Relaxed structures: SiO2

The crystal structure of SiO2 was changed from C2/c to P6222, P41212, P3221 or fluorite. The composition was held, and the atoms and the lattice relaxed within each structure's symmetry.

SiO2 (C2/c), relaxed in PBEsol (VASP):
{"group": "C2/c", "cell": {"a": 7.182, "b": 12.453, "c": 7.166, "beta": 119.57}, "sites": [["O", "4d", 0.25, 0.25, 0.5], ["O", "4e", 0, 0.1342, 0.75], ["O", "8f", 0.0763, 0.3739, 0.0616], ["O", "8f", 0.2086, 0.0385, 0.4776], ["O", "8f", 0.2341, 0.1467, 0.1719], ["Si", "8f", 0.1821, 0.3585, 0.5724], ["Si", "8f", 0.216, 0.0918, 0.9589]]}

SiO2 (C2/c), relaxed in PBE+D3 (CP2K):
{"group": "C2/c", "cell": {"a": 7.172, "b": 12.444, "c": 7.152, "beta": 119.47}, "sites": [["O", "4d", 0.25, 0.25, 0.5], ["O", "4e", 0, 0.1368, 0.75], ["O", "8f", 0.0765, 0.3757, 0.0664], ["O", "8f", 0.2039, 0.0387, 0.4755], ["O", "8f", 0.2369, 0.1481, 0.1718], ["Si", "8f", 0.1822, 0.3589, 0.5724], ["Si", "8f", 0.2158, 0.0919, 0.9575]]}

SiO2 (P41212), relaxed in PBE+D3 (CP2K):
{"group": "P4_12_12", "cell": {"a": 4.944, "c": 6.837}, "sites": [["O", "8b", 0.1244, 0.2346, 0.8102], ["Si", "4a", 0.1912, 0.8088, 0.25]]}

SiO2 (P3221), relaxed in PBE+D3 (CP2K):
{"group": "P3_221", "cell": {"a": 4.896, "c": 5.416}, "sites": [["O", "6c", 0.1311, 0.7225, 0.5566], ["Si", "3a", 0, 0.4641, "1/3"]]}

SiO2 (Fm-3m), unstable to distortion according to a learned potential, relaxed in PBE+D3 (CP2K):
{"group": "Fm-3m", "cell": {"a": 4.573}, "sites": [["O", "8c", 0.25, 0.25, 0.25], ["Si", "4a", 0, 0, 0]]}
